Relaxed structures: LaLuAl2O6

In LaLuAl2O6, every La atom was replaced by Sc or Y. Each began in the structure of LaLuAl2O6, and the atoms and the lattice relaxed within its symmetry.

LaLuAl2O6 (I-42m), unstable to distortion according to a learned potential, relaxed in LDA (GPAW):
{"group": "I-42m", "cell": {"a": 5.199, "c": 7.477}, "sites": [["Al", "4d", 0, 0.5, 0.25], ["La", "2a", 0, 0, 0], ["Lu", "2b", 0, 0, 0.5], ["O", "4c", 0, 0.5, 0], ["O", "8i", 0.1952, 0.1952, 0.7331]]}

ScLuAl2O6 (I-42m), unstable to distortion according to a learned potential, relaxed in LDA (GPAW):
{"group": "I-42m", "cell": {"a": 5.078, "c": 7.227}, "sites": [["Al", "4d", 0, 0.5, 0.25], ["Lu", "2b", 0, 0, 0.5], ["O", "4c", 0, 0.5, 0], ["O", "8i", 0.1771, 0.1771, 0.7604], ["Sc", "2a", 0, 0, 0]]}

YLuAl2O6 (I-42m), unstable to distortion according to a learned potential, relaxed in LDA (GPAW):
{"group": "I-42m", "cell": {"a": 5.125, "c": 7.345}, "sites": [["Al", "4d", 0, 0.5, 0.25], ["Lu", "2b", 0, 0, 0.5], ["O", "4c", 0, 0.5, 0], ["O", "8i", 0.1859, 0.1859, 0.7463], ["Y", "2a", 0, 0, 0]]}

YLuAl2O6 (I-42m), held on the lattice of LaLuAl2O6, relaxed in LDA (GPAW):
{"group": "I-42m", "cell": {"a": 5.199, "c": 7.477}, "sites": [["Al", "4d", 0, 0.5, 0.25], ["Lu", "2b", 0, 0, 0.5], ["O", "4c", 0, 0.5, 0], ["O", "8i", 0.1846, 0.1846, 0.7461], ["Y", "2a", 0, 0, 0]]}
